Relaxed structures: BaAu2InBi

Films of BaAu2InBi with (100) faces were cut to different thicknesses. Each has the bulk's composition, and bare surfaces. The in-plane lattice was held at the bulk's, and all atoms relaxed.

BaAu2InBi (I-4m2), relaxed in PBEsol:
{"group": "I-4m2", "cell": {"a": 4.724, "c": 12.037}, "sites": [["Au", "4e", 0, 0, 0.3879], ["Ba", "2a", 0, 0, 0], ["Bi", "2d", 0, 0.5, 0.75], ["In", "2c", 0, 0.5, 0.25]]}

The (100) surface of BaAu2InBi (I-4m2), 4.7 Å film, relaxed in r2SCAN:
10
Lattice="12.1651 0 0 0 4.775 0 0 0 15.3496" pbc="T T F"
Bi 2.8 0 6.217
In 9.339 0 6.391
Ba 6.096 2.387 6.504
Au 1.392 2.387 6.914
Au 10.785 2.387 7.063
Au 4.702 0 8.287
Au 7.475 0 8.436
Ba 0.014 0 8.846
In 3.257 2.387 8.959
Bi 8.883 2.387 9.133

The (100) surface of BaAu2InBi (I-4m2), 4.7 Å film, relaxed in PBEsol:
10
Lattice="12.0317 0 0 0 4.7253 0 0 0 15.3496" pbc="T T F"
Bi 2.791 0 6.209
In 9.224 0 6.433
Ba 6.039 2.363 6.564
Au 1.363 2.363 6.855
Au 10.662 2.363 7.037
Au 4.646 0 8.313
Au 7.379 0 8.495
Ba 0.023 0 8.786
In 3.209 2.363 8.916
Bi 8.807 2.363 9.14

The (100) surface of BaAu2InBi (I-4m2), 7.0 Å film, relaxed in r2SCAN:
15
Lattice="12.1651 0 0 0 4.775 0 0 0 17.6993" pbc="T T F"
Bi 3.031 0 6.213
In 9.346 0 6.408
Au 1.484 2.387 6.627
Ba 5.869 2.387 6.668
Au 10.934 2.387 6.752
Ba 0.154 0 8.85
Au 4.443 0 8.85
Au 7.268 0 8.85
In 3.06 2.387 8.85
Bi 8.904 2.387 8.85
Au 10.934 2.387 10.947
Ba 5.869 2.387 11.031
Au 1.484 2.387 11.073
In 9.346 0 11.292
Bi 3.031 0 11.486

The (100) surface of BaAu2InBi (I-4m2), 7.0 Å film, relaxed in PBEsol:
15
Lattice="12.0317 0 0 0 4.7253 0 0 0 17.6993" pbc="T T F"
Bi 3.007 0 6.236
In 9.247 0 6.456
Au 1.463 2.363 6.623
Ba 5.798 2.363 6.709
Au 10.811 2.363 6.779
Ba 0.156 0 8.85
Au 4.404 0 8.85
Au 7.19 0 8.85
In 3.01 2.363 8.85
Bi 8.811 2.363 8.85
Au 10.811 2.363 10.921
Ba 5.798 2.363 10.99
Au 1.463 2.363 11.077
In 9.247 0 11.243
Bi 3.007 0 11.463

The (100) surface of BaAu2InBi (I-4m2), 9.4 Å film, relaxed in r2SCAN:
20
Lattice="12.1651 0 0 0 4.775 0 0 0 20.0489" pbc="T T F"
Bi 3.017 0 6.285
In 9.24 0 6.339
Au 1.527 2.387 6.631
Au 10.975 2.387 6.637
Ba 5.928 2.387 6.708
Ba 0.044 0 8.796
Au 4.567 0 8.774
Au 7.364 0 8.801
Bi 9.056 2.387 8.755
In 3.024 2.387 8.932
In 9.106 0 11.117
Au 1.281 2.387 11.248
Bi 2.974 0 11.294
Ba 6.127 2.387 11.253
Au 10.649 2.387 11.275
Ba 12.011 0 13.341
Au 4.892 0 13.412
Au 7.61 0 13.418
In 3.158 2.387 13.71
Bi 9.1 2.387 13.764

The (100) surface of BaAu2InBi (I-4m2), 9.4 Å film, relaxed in PBEsol:
20
Lattice="12.0317 0 0 0 4.7253 0 0 0 20.0489" pbc="T T F"
Bi 2.982 0 6.317
In 9.154 0 6.389
Au 1.484 2.363 6.656
Au 10.825 2.363 6.667
Ba 5.874 2.363 6.756
Ba 0.041 0 8.81
Au 4.536 0 8.773
Au 7.294 0 8.794
Bi 8.957 2.363 8.802
In 2.996 2.363 8.929
In 9.012 0 11.119
Bi 2.941 0 11.246
Ba 6.057 2.363 11.239
Au 1.278 2.363 11.255
Au 10.552 2.363 11.276
Ba 11.89 0 13.293
Au 4.809 0 13.382
Au 7.5 0 13.393
In 3.138 2.363 13.66
Bi 8.998 2.363 13.732
